NiPdSe2 (Pnnm)

This crystal was derived from PdTe (P63/mmc) by replacing Te by Se, then replacing 50% of the Pd by Ni in an ordered pattern.

We optimised the atoms and lattice with plane-wave PBEsol in VASP, keeping the symmetry. We then ran the hybrid HSE06 (VASP) on the result. For comparison we relaxed it with the machine-learned potential MACE-MPA-0 and r2SCAN (VASP).

Computing times, on virtual CPUs of a shared Intel Xeon server
Method | k-points | One run
PBEsol (VASP) | 7×5×10 | not given
r2SCAN+SOC (VASP) | 7×5×10 | not given
r2SCAN (VASP) | 7×5×10 | not given
MS-B86bl (VASP) | 7×5×10 | not given
HSE06 (VASP) | 8×6×10 | not given
MACE-MPA-0 | n/a | under 1 s on 1 CPU
PBEsol+DMFT (w2dynamics) | 10×6×6 | 15 min on 8 CPUs
One run is the wall time to compute the 8-atom cell from scratch, at fixed geometry with those k-points, plus any analysis of its bands, orbitals and charges, which differs between methods. HSE06 (VASP) takes its exact exchange from every second k-point along each axis. DMFT's k-points and times are for primitive cells, which can have fewer atoms, and one run covers its bands and all the iterations of its loop.

The properties listed below are for a state with no moment on Ni. HSE06 tends to make a metal's bands too wide and its moments too large, so a GGA is often nearer to measurement. The density of states is a broadened average over interpolated bands, and can be 20% or more from the value at the Fermi level itself.

Orthorhombic, Pnnm (No. 58), with a = 5.395 Å, b = 6.824 Å, c = 3.587 Å
Ni 2a (0, 0, 0)
Pd 2d (1/2, 0, 0)
Se 4g (0.286, 0.338, 0)

Method | Formation energy (eV/atom) | Volume per atom (Å³) | Bulk modulus (GPa) | Density of states at E_F (states/eV per atom)
PBEsol | −0.274 | 16.50 | n/a | 0.56
HSE06 | n/a | n/a | n/a | 0.35
MACE-MPA-0 | −0.247 | 17.50 | 93 | n/a
r2SCAN | −0.271 | 17.10 | n/a | 0.53

It has no band gap in PBEsol, and the states at the Fermi level are mainly Ni d, Se p and Pd d. It has none in HSE06 either. Dynamical mean-field theory (PBEsol+DMFT in w2dynamics; U = 8.5 eV and J = 0.93 eV on Ni d; U = 5.1 eV and J = 0.7 eV on Pd d; a static U of 3 eV on Se p) describes the paramagnet at 600 K. Such results depend on U and J, and some true Mott insulators stay metals. The paramagnet is a Fermi liquid. It has a mass enhancement of 1.3 and no large unscreened d moment.

At 0 K, MACE-MPA-0 finds it unstable, with imaginary vibration at the zone centre (down to 70i cm⁻¹).